Ba2GeO4 (Ama2)

Ba2GeO4 was built from Sr2GeO4 (Ama2) by replacing Sr by Ba.

Method
Structure relaxed by r2SCAN in our DFT code. Also run on that structure: the hybrid HSE06 (VASP). Relaxed separately: PBEsol (our DFT code) and the machine-learned potential SevenNet-l3i5.

Computing times, on virtual CPUs of a shared AMD EPYC server
Method | k-points | One run
r2SCAN (our DFT code) | 3×5×5 | 65 s on 1 CPU
PBEsol (our DFT code) | 3×5×5 | 53 s on 1 CPU
r2SCAN+D3(BJ)-ATM (our DFT code) | 3×5×5 | 61 s on 1 CPU
mBEEF (VASP) | 3×5×5 | not given
PBE0 (our DFT code) | 2×3×3 | 84 s on 1 CPU
HSE06 (VASP) | 2×3×3 | not given
HSE06+BSE (VASP) | 3×5×5 | not given
SevenNet-l3i5 | n/a | under 1 s on 1 CPU
One run is the wall time to compute the 14-atom cell from scratch, at fixed geometry with those k-points, plus any analysis of its bands, orbitals and charges, which differs between methods. The time of a method with +BSE in its name includes its semilocal bands and screening, but not the run whose gap it borrows.

Structure
The crystal is orthorhombic, Ama2 (No. 40), with a = 8.203 Å, b = 10.070 Å, c = 6.085 Å. Its sites are O 4b (1/4, 0.1475, 0.910), 4b (3/4, 0.0773, 0.278), 8c (0.076, 0.3305, 0.174); Ge 4b (1/4, 0.3129, 0.005); Ba 4a (0, 0, 0.000), 4b (1/4, 0.1661, 0.496). Ge has 4 O at 1.76 to 1.77 Å.

Stability
At 0 K, r2SCAN finds no imaginary vibration at the zone centre, though SevenNet-l3i5 finds it unstable, with imaginary vibration in a supercell of 56 atoms (down to 34i cm⁻¹).

Properties
Property | Method and value
Band gap (eV) | r2SCAN gives 4.30, HSE06 gives 5.28, PBEsol gives 3.60
Formation energy (eV/atom) | r2SCAN gives −2.652, PBEsol gives −2.500, SevenNet-l3i5 gives −2.426
Volume per atom (Å³) | r2SCAN gives 17.95, PBEsol gives 17.57, SevenNet-l3i5 gives 18.70
Mean static permittivity | r2SCAN gives 16.6, PBEsol gives 17.6
Bulk modulus (GPa) | PBEsol gives 70, SevenNet-l3i5 gives 62
Harmonic-mean electron mass (m_e) | r2SCAN gives 0.413, PBEsol gives 0.396
Long-wavelength refractive index | r2SCAN gives 1.83, PBEsol gives 1.91
Shear modulus (GPa) | PBEsol gives 28, SevenNet-l3i5 gives 27
Debye temperature from elasticity (K) | PBEsol gives 290, SevenNet-l3i5 gives 284

In r2SCAN the valence edge is mainly O p. Excitons were added by the Bethe-Salpeter equation (HSE06+BSE, in VASP), on PBEsol bands moved rigidly to the gap of HSE06. The equation's k-mesh and limited bands can put its refractive index 5% off, or 10% near the absorption edge. HSE06's gap is often 1 to 3 eV too narrow in a wide-gap crystal, and about 1 eV in a thin film, which puts the excitons too low by as much, and an index up to 15% too high. In HSE06+BSE, the mean refractive index at 589 nm is 1.94.